MoNbSe4 (Cmmm)

This crystal was built from WVSe4 (Cmmm; itself made from VO2 by substitution) by replacing W by Mo, then replacing V by Nb.

VASP relaxed the cell in PBE, with PBE PAW potentials (Se, Nb_sv, Mo_sv), a 500 eV cutoff, Gaussian smearing of 0.1 eV. A copy was also relaxed with the machine-learned potential SevenNet-l3i5.

Computing times, on virtual CPUs of a shared server
Method | k-points | One run
PBE (VASP) | 6×6×11 | 2.9 min on 1 CPU
SevenNet-l3i5 | n/a | under 1 s on 1 CPU
One run is the wall time to compute the 6-atom cell from scratch, at fixed geometry with those k-points, plus any analysis of its bands, orbitals and charges, which differs between methods.

A machine-learned potential finds that this structure, once disturbed, distorts and gains at least 56 meV per atom. The density of states is a broadened average over interpolated bands, and can be 20% or more from the value at the Fermi level itself.

{"space_group": "Cmmm (No. 65)", "abc_angstrom": [8.898, 8.949, 3.412], "angles": [90, 90, 90], "sites": [["Nb", "2a", 0, 0, 0], ["Se", "4i", 0, 0.2925, 0], ["Se", "4h", 0.2138, 0, 0.5], ["Mo", "2c", 0, 0.5, 0.5]]}

Method | Formation energy (eV/atom) | Volume per atom (Å³) | Density of states at E_F (states/eV per atom)
PBE | −0.437 | 22.64 | 0.77
SevenNet-l3i5 | −0.396 | 23.05 | n/a

It has no band gap in PBE, and the states at the Fermi level are mainly Mo d, Se p and Nb d.

At 0 K, SevenNet-l3i5 finds it unstable, with imaginary vibration at the zone centre (down to 84i cm⁻¹).